Relaxed structures: GeSiC

Films of GeSiC with (010) faces were cut to different thicknesses. Each has the bulk's composition, and bare surfaces. Indices refer to the conventional cell of the ordered crystal (Imm2). On the tetragonal axes of the simpler crystal in which Si and Ge aren't told apart, (010) is of the type {100}. The in-plane lattice was held at the bulk's, and all atoms relaxed.

GeSiC (Imm2), relaxed in PBEsol (GPAW):
{"group": "Imm2", "cell": {"a": 3.373, "b": 3.427, "c": 14.763}, "sites": [["C", "2b", 0, 0.5, 0.3226], ["C", "2b", 0, 0.5, 0.673], ["Ge", "2a", 0, 0, 0.3974], ["Ge", "2a", 0, 0, 0.7481], ["Si", "2a", 0, 0, 0.1045], ["Si", "2b", 0, 0.5, 0.0044]]}

GeSiC (Imm2), relaxed in PBE+D3(BJ) (CP2K):
{"group": "Imm2", "cell": {"a": 3.389, "b": 3.434, "c": 14.734}, "sites": [["C", "2b", 0, 0.5, 0.323], ["C", "2b", 0, 0.5, 0.6719], ["Ge", "2a", 0, 0, 0.3992], ["Ge", "2a", 0, 0, 0.7481], ["Si", "2a", 0, 0, 0.1034], ["Si", "2b", 0, 0.5, 0.0043]]}

The (010) surface of GeSiC (Imm2), 3.4 Å film, relaxed in PBEsol (GPAW):
12
Lattice="3.3727 0 0 0 14.7647 0 0 0 14.7098" pbc="T T F"
Si 1.686 7.186 4.523
Ge 0 6.228 5.764
Si 1.686 8.971 5.985
C 0 9.677 6.425
C 0 4.648 6.788
Ge 1.686 3.893 7.278
Ge 0 11.275 7.432
C 1.686 12.031 7.922
C 1.686 2.294 8.285
Si 0 1.588 8.725
Ge 1.686 13.61 8.945
Si 0 14.569 10.187

The (010) surface of GeSiC (Imm2), 3.4 Å film, relaxed in PBE+D3(BJ) (CP2K):
12
Lattice="3.3887 0 0 0 14.7335 0 0 0 14.7098" pbc="T T F"
Si 1.694 7.182 4.484
Ge 0 6.185 5.677
Si 1.694 8.987 5.926
C 0 9.689 6.379
C 0 4.603 6.703
Ge 1.694 3.872 7.238
Ge 0 11.239 7.472
C 1.694 11.969 8.007
C 1.694 2.322 8.331
Si 0 1.621 8.784
Ge 1.694 13.552 9.033
Si 0 14.548 10.225

The (010) surface of GeSiC (Imm2), 5.1 Å film, relaxed in PBEsol (GPAW):
18
Lattice="3.3727 0 0 0 14.7647 0 0 0 16.4196" pbc="T T F"
Si 1.686 7.721 5.937
C 1.686 11.873 6.518
C 1.686 2.547 6.609
Si 0 1.78 6.663
Ge 0 10.928 6.686
Ge 0 6.224 6.776
Ge 1.686 3.73 8.21
C 0 4.875 8.21
Si 1.686 8.578 8.21
C 0 9.608 8.21
Ge 1.686 12.898 8.21
Si 0 14.74 8.21
Ge 0 6.224 9.644
Ge 0 10.928 9.734
Si 0 1.78 9.756
C 1.686 2.547 9.81
C 1.686 11.873 9.902
Si 1.686 7.721 10.482

The (010) surface of GeSiC (Imm2), 5.1 Å film, relaxed in PBE+D3(BJ) (CP2K):
18
Lattice="3.3887 0 0 0 14.7335 0 0 0 16.4196" pbc="T T F"
Si 1.694 7.727 5.934
Si 0 1.729 6.566
Ge 0 10.877 6.64
C 1.694 11.843 6.584
C 1.694 2.51 6.654
Ge 0 6.201 6.709
Si 0 0.015 8.21
Ge 1.694 3.763 8.21
C 0 4.907 8.21
Si 1.694 8.555 8.21
C 0 9.583 8.21
Ge 1.694 12.955 8.21
Ge 0 6.201 9.71
C 1.694 2.51 9.765
Ge 0 10.877 9.779
C 1.694 11.843 9.836
Si 0 1.729 9.853
Si 1.694 7.727 10.486

The (010) surface of GeSiC (Imm2), 6.8 Å film, relaxed in PBEsol (GPAW):
24
Lattice="3.3727 0 0 0 14.7647 0 0 0 18.1293" pbc="T T F"
Si 0 1.871 6.372
Si 1.686 8.064 6.406
C 1.686 2.64 6.52
C 1.686 11.45 6.516
Ge 0 10.493 6.778
Ge 0 6.579 7.279
Si 0 14.624 7.54
Ge 1.686 12.917 7.744
Ge 1.686 3.843 8.096
C 0 4.952 8.36
Si 1.686 8.773 8.738
C 0 9.764 8.671
Si 0 1.39 9.391
C 1.686 2.382 9.458
C 1.686 12.334 9.77
Ge 0 11.226 10.034
Ge 0 5.534 10.385
Si 1.686 7.242 10.589
Ge 1.686 13.961 10.85
Ge 1.686 3.11 11.351
C 0 4.068 11.613
C 0 10.023 11.609
Si 0 0.682 11.723
Si 1.686 9.253 11.757

The (010) surface of GeSiC (Imm2), 6.8 Å film, relaxed in PBE+D3(BJ) (CP2K):
24
Lattice="3.3887 0 0 0 14.7335 0 0 0 18.1293" pbc="T T F"
Si 0 1.85 6.319
Si 1.694 7.935 6.326
C 1.694 2.602 6.547
C 1.694 11.519 6.5
Ge 0 10.581 6.74
Ge 0 6.481 7.195
Si 0 14.645 7.591
Ge 1.694 12.977 7.746
Ge 1.694 3.805 8.13
C 0 4.919 8.371
Si 1.694 8.728 8.639
C 0 9.723 8.598
Si 0 1.361 9.491
C 1.694 2.357 9.532
C 1.694 12.286 9.758
Ge 0 11.172 9.999
Ge 0 5.61 10.383
Si 1.694 7.278 10.538
Ge 1.694 13.848 10.934
Ge 1.694 3.215 11.389
C 0 4.153 11.629
C 0 9.969 11.582
Si 0 0.569 11.804
Si 1.694 9.217 11.81
